Cd5Ge3O8 (Cm)

Cd5Ge3O8 was derived from Sn5Ge3O8 (Cm; itself made from SnO by substitution) by replacing Sn by Cd.

Method
The geometry is from rVV10 (420 eV cutoff) under symmetry constraints. Single-point runs followed with the hybrid HSE03 and r2SCAN.

Computing times, on virtual CPUs of a shared Intel Xeon (Granite Rapids) server
Method | k-points | One run
rVV10 | 8×8×2 | 3 min on 2 CPUs
r2SCAN | 8×8×2 | 4 min on 2 CPUs
HSE03 | 5×5×1 | 2.4 min on 6 CPUs
One run is the wall time to compute the 16-atom cell from scratch, at fixed geometry with those k-points, plus any analysis of its bands, orbitals and charges, which differs between methods.

An atom moved by 1.5 Å as the cell relaxed, so its bonds may not be those that it was built with. The cell's proportions changed by 70% as it relaxed. A machine-learned potential finds that this structure, once disturbed, distorts and gains at least 152 meV per atom. The geometry comes from the rVV10 functional, which tends to make lattice constants too large, by up to about 3%.

Structure
Monoclinic, Cm (No. 8), with a = 6.196 Å, b = 6.146 Å, c = 14.551 Å, β = 90.8°
O 4b (0.454, 0.247, 0.0981), 4b (0.419, 0.218, 0.3810), 4b (0.289, 0.280, 0.6504), 4b (0.448, 0.204, 0.8532)
Ge 2a (0.569, 0, 0.3259), 2a (0.602, 0, 0.9261), 2a (0.933, 0, 0.5938)
Cd 2a (0.132, 0, 0.4275), 2a (0.199, 0, 0.0766), 2a (0.712, 0, 0.1503), 2a (0.505, 0, 0.7015), 2a (0.127, 0, 0.8328)

Properties
Property | Method and value
Band gap (eV) | rVV10 gives 0.00, HSE03 gives 0.63, r2SCAN gives 0.13
Formation energy (eV/atom) | rVV10 gives −1.028
Volume per atom (Å³) | rVV10 gives 17.31

It has no band gap in rVV10.